Relaxed structures: In

In pure In, every In atom was replaced by Al or Ge. Each began in the structure of In, and the atoms and the lattice relaxed within its symmetry.

In (P63/mmc), relaxed in PBE (GPAW):
{"group": "P6_3/mmc", "cell": {"a": 3.375, "c": 11.007}, "sites": [["In", "2a", 0, 0, 0], ["In", "2c", "1/3", "2/3", 0.25]]}

In (P63/mmc), relaxed in WC (SIESTA):
{"group": "P6_3/mmc", "cell": {"a": 3.318, "c": 10.829}, "sites": [["In", "2a", 0, 0, 0], ["In", "2c", "1/3", "2/3", 0.25]]}

Ge (P63/mmc), relaxed in PBE (GPAW):
{"group": "P6_3/mmc", "cell": {"a": 2.989, "c": 10.013}, "sites": [["Ge", "2a", 0, 0, 0], ["Ge", "2c", "1/3", "2/3", 0.25]]}

Ge (P63/mmc), relaxed in PBEsol (VASP):
{"group": "P6_3/mmc", "cell": {"a": 2.953, "c": 9.874}, "sites": [["Ge", "2a", 0, 0, 0], ["Ge", "2c", "1/3", "2/3", 0.25]]}

Ge (P63/mmc), relaxed in WC (SIESTA):
{"group": "P6_3/mmc", "cell": {"a": 2.965, "c": 9.932}, "sites": [["Ge", "2a", 0, 0, 0], ["Ge", "2c", "1/3", "2/3", 0.25]]}
